Relaxed structures: YTiO3

Films of YTiO3 with (100) faces were cut to different thicknesses. Each has the bulk's composition, and bare surfaces. The in-plane lattice was held at the bulk's, and all atoms relaxed.

YTiO3 (Pnma), spin-polarized, relaxed in PBE:
{"group": "Pnma", "cell": {"a": 5.701, "b": 7.682, "c": 5.332}, "sites": [["O", "4c", 0.046, 0.75, 0.6214], ["O", "8d", 0.1976, 0.5582, 0.1905], ["Ti", "4b", 0, 0, 0.5], ["Y", "4c", 0.0715, 0.25, 0.9779]]}

The (100) surface of YTiO3 (Pnma), 5.7 Å film, spin-polarized, relaxed in PBE:
20
Lattice="7.6814 0 0 0 5.3315 0 0 0 18.1047" pbc="T T F"
O 4.002 1.696 6.715
O 7.52 1.696 6.715
Y 1.92 2.591 7.277
O 5.761 4.735 7.339
Ti 3.95 0.123 7.665
Ti 7.572 0.123 7.665
Y 5.761 2.607 7.926
O 1.92 0.526 7.987
O 0.41 3.614 8.671
O 3.431 3.614 8.671
O 4.251 0.948 9.433
O 7.272 0.948 9.433
O 5.761 3.192 10.118
Y 1.92 5.273 10.179
Ti 0.109 2.789 10.44
Ti 3.732 2.789 10.44
O 1.92 2.069 10.765
Y 5.761 5.257 10.828
O 0.161 4.362 11.39
O 3.679 4.362 11.39

The (100) surface of YTiO3 (Pnma), 8.6 Å film, spin-polarized, relaxed in PBE:
30
Lattice="7.6814 0 0 0 5.3315 0 0 0 20.9556" pbc="T T F"
O 4.026 1.816 6.739
O 7.496 1.816 6.739
Y 1.92 2.699 7.33
O 5.761 4.801 7.31
Ti 3.952 0.192 7.612
Ti 7.571 0.192 7.612
O 1.92 0.559 7.852
Y 5.761 2.698 7.918
O 0.452 3.711 8.77
O 3.388 3.711 8.77
O 4.247 0.994 9.401
O 7.276 0.994 9.401
Y 1.92 5.192 10.018
O 5.761 3.291 10.186
Ti 0 2.666 10.478
Ti 3.841 2.666 10.478
O 1.92 2.041 10.77
Y 5.761 0.14 10.937
O 0.406 4.337 11.554
O 3.435 4.337 11.554
O 4.293 1.621 12.185
O 7.229 1.621 12.185
Y 1.92 2.633 13.037
O 5.761 4.773 13.104
Ti 0.111 5.139 13.344
Ti 3.73 5.139 13.344
O 1.92 0.53 13.645
Y 5.761 2.632 13.626
O 0.185 3.515 14.217
O 3.655 3.515 14.217

The (100) surface of YTiO3 (Pnma), 11.4 Å film, spin-polarized, relaxed in PBE:
40
Lattice="7.6814 0 0 0 5.3315 0 0 0 23.8065" pbc="T T F"
O 4.023 1.784 6.751
O 7.499 1.784 6.751
Y 1.92 2.666 7.345
O 5.761 4.78 7.309
Ti 3.945 0.153 7.62
Ti 7.578 0.153 7.62
O 1.92 0.514 7.849
Y 5.761 2.676 7.898
O 0.453 3.684 8.777
O 3.388 3.684 8.777
O 4.244 0.928 9.425
O 7.278 0.928 9.425
Y 1.92 5.149 10.034
O 5.761 3.262 10.155
Ti 3.856 2.63 10.468
Ti 7.667 2.63 10.468
O 1.92 1.994 10.701
Y 5.761 0.067 10.916
O 0.44 4.26 11.617
O 3.401 4.26 11.617
O 4.28 1.594 12.189
O 7.242 1.594 12.189
Y 1.92 2.733 12.891
O 5.761 4.66 13.106
Ti 0.015 5.295 13.339
Ti 3.826 5.295 13.339
O 1.92 0.596 13.652
Y 5.761 2.483 13.773
O 0.404 3.593 14.382
O 3.437 3.593 14.382
O 4.293 1.018 15.03
O 7.229 1.018 15.03
Y 1.92 0.01 15.909
O 5.761 3.179 15.957
Ti 0.104 2.819 16.187
Ti 3.737 2.819 16.187
Y 5.761 0 16.462
O 1.92 2.114 16.497
O 0.182 4.449 17.055
O 3.659 4.449 17.055
